Relaxed structures: Co2Ge3Si

In Co2Ge3Si, a fraction x of the Si atoms was replaced by Sn. Every composition used one cell of 12 atoms with 2 of these sites, and the atoms and the lattice relaxed.

Co4Ge6SnSi (Cm), relaxed in PBEsol (VASP):
{"group": "Cm", "cell": {"a": 5.648, "b": 10.825, "c": 5.645, "beta": 91.24}, "sites": [["Co", "4b", 0.0113, 0.1181, 0.7513], ["Co", "4b", 0.4912, 0.1176, 0.2575], ["Ge", "2a", 0.3228, 0, 0.573], ["Ge", "2a", 0.3481, 0.5, 0.3994], ["Ge", "4b", 0.2497, 0.252, 0.5044], ["Ge", "4b", 0.2519, 0.2467, 0.0069], ["Si", "2a", 0.1648, 0, 0.0837], ["Sn", "2a", 0.1561, 0.5, 0.9038]]}

Co2Ge3Sn (Aem2), relaxed in PBEsol (VASP):
{"group": "Aem2", "cell": {"a": 5.758, "b": 10.926, "c": 5.781}, "sites": [["Co", "8d", 0.2626, 0.1284, 0.7458], ["Ge", "4a", 0, 0, 0.4871], ["Ge", "4b", 0.5, 0, 0.4977], ["Ge", "4c", 0.4223, 0.25, 0.426], ["Sn", "4c", 0.0942, 0.25, 0.0975]]}
